Relaxed structures: TiSi2

Films of TiSi2 with (100) faces were cut to different thicknesses. Each has the bulk's composition, and bare surfaces. The in-plane lattice was held at the bulk's, and all atoms relaxed.

TiSi2 (Fddd), relaxed in PBE (VASP):
{"group": "Fddd", "origin": 2, "cell": {"a": 4.806, "b": 8.268, "c": 8.557}, "sites": [["Si", "16f", 0.125, 0.2882, 0.125], ["Ti", "8b", 0.125, 0.125, 0.625]]}

The (100) surface of TiSi2 (Fddd), 3.6 Å film, relaxed in PBE (VASP):
9
Lattice="5.9493 0.0005 0 -0.2049 5.9457 0 0 0 15.4031" pbc="T T F"
Ti 2.975 0 6.603
Si 4.659 2 6.606
Si 1.086 3.947 6.606
Ti 0 0 7.702
Si 1.771 1.833 7.702
Si 3.973 4.113 7.702
Si 3.907 1.221 8.797
Ti -0.102 2.973 8.801
Si 1.838 4.725 8.797

The (100) surface of TiSi2 (Fddd), 4.8 Å film, relaxed in PBE (VASP):
12
Lattice="5.9493 0.0005 0 -0.2049 5.9457 0 0 0 16.6046" pbc="T T F"
Ti 2.975 0 6.569
Si 4.641 1.903 6.692
Si 1.103 4.044 6.692
Si 1.905 1.949 7.627
Si 3.839 3.997 7.627
Ti 0 0 7.782
Ti -0.102 2.973 8.822
Si 3.942 1.024 8.977
Si 1.802 4.922 8.977
Si 1.206 1.071 9.913
Si 4.539 4.876 9.913
Ti 2.872 2.973 10.035

The (100) surface of TiSi2 (Fddd), 6.0 Å film, relaxed in PBE (VASP):
15
Lattice="5.9493 0.0005 0 -0.2049 5.9457 0 0 0 17.8061" pbc="T T F"
Si 4.899 2.12 6.517
Si 0.846 3.826 6.517
Ti 2.975 0 6.561
Ti 0 0 7.71
Si 1.903 1.943 7.683
Si 3.841 4.003 7.683
Si 3.927 0.986 8.903
Ti -0.102 2.973 8.903
Si 1.817 4.96 8.903
Si 0.996 1.004 10.123
Ti 2.872 2.973 10.096
Si 4.749 4.942 10.123
Ti 2.975 0 11.246
Si 5.027 1.996 11.289
Si 0.717 3.95 11.289

The (100) surface of TiSi2 (Fddd), 7.2 Å film, relaxed in PBE (VASP):
18
Lattice="5.9493 0.0005 0 -0.2049 5.9457 0 0 0 19.0076" pbc="T T F"
Ti 2.975 0 6.541
Si 4.597 1.94 6.704
Si 1.147 4.006 6.704
Si 1.849 1.91 7.622
Si 3.896 4.036 7.622
Ti 0 0 7.703
Si 3.877 0.923 8.92
Ti -0.102 2.973 8.906
Si 1.867 5.024 8.92
Si 0.903 0.922 10.088
Ti 2.872 2.973 10.102
Si 4.842 5.024 10.088
Ti 2.975 0 11.305
Si 4.823 1.91 11.386
Si 0.921 4.036 11.386
Si 1.622 1.94 12.304
Si 4.122 4.006 12.304
Ti 0 0 12.467
